Relaxed structures: GaNbS4

Biaxial strain was applied to GaNbS4 in the (100) plane. Positive strain is tensile. Indices refer to the conventional cell of the ordered crystal (P2/m). On the hexagonal axes of the simpler crystal in which Ga and Nb aren't told apart, (100) is of the type {0001}. The atoms and the rest of the lattice relaxed, so that the only stress is the imposed one.

GaNbS4 (P2/m), -0.5% biaxial strain in the (100) plane, relaxed in PBE+D3(BJ) (VASP):
{"group": "P2/m", "cell": {"a": 5.529, "b": 3.404, "c": 6.15, "beta": 92.53}, "sites": [["Ga", "1a", 0, 0, 0], ["Nb", "1f", 0, 0.5, 0.5], ["S", "2m", 0.2703, 0, 0.6568], ["S", "2n", 0.2436, 0.5, 0.1698]]}

GaNbS4 (P2/m), -1% biaxial strain in the (100) plane, relaxed in PBE+D3(BJ) (VASP):
{"group": "P2/m", "cell": {"a": 5.543, "b": 3.387, "c": 6.119, "beta": 92.45}, "sites": [["Ga", "1a", 0, 0, 0], ["Nb", "1f", 0, 0.5, 0.5], ["S", "2m", 0.2708, 0, 0.6572], ["S", "2n", 0.2444, 0.5, 0.1694]]}

GaNbS4 (P2/m), -1.5% biaxial strain in the (100) plane, relaxed in PBE+D3(BJ) (VASP):
{"group": "P2/m", "cell": {"a": 5.559, "b": 3.37, "c": 6.088, "beta": 92.34}, "sites": [["Ga", "1a", 0, 0, 0], ["Nb", "1f", 0, 0.5, 0.5], ["S", "2m", 0.2712, 0, 0.6576], ["S", "2n", 0.2453, 0.5, 0.1689]]}

GaNbS4 (P2/m), -1.5% biaxial strain in the (100) plane, other dimensions held, relaxed in PBE+D3(BJ) (VASP):
{"group": "P2/m", "cell": {"a": 5.515, "b": 3.37, "c": 6.088, "beta": 92.55}, "sites": [["Ga", "1a", 0, 0, 0], ["Nb", "1f", 0, 0.5, 0.5], ["S", "2m", 0.2732, 0, 0.6585], ["S", "2n", 0.2469, 0.5, 0.1697]]}
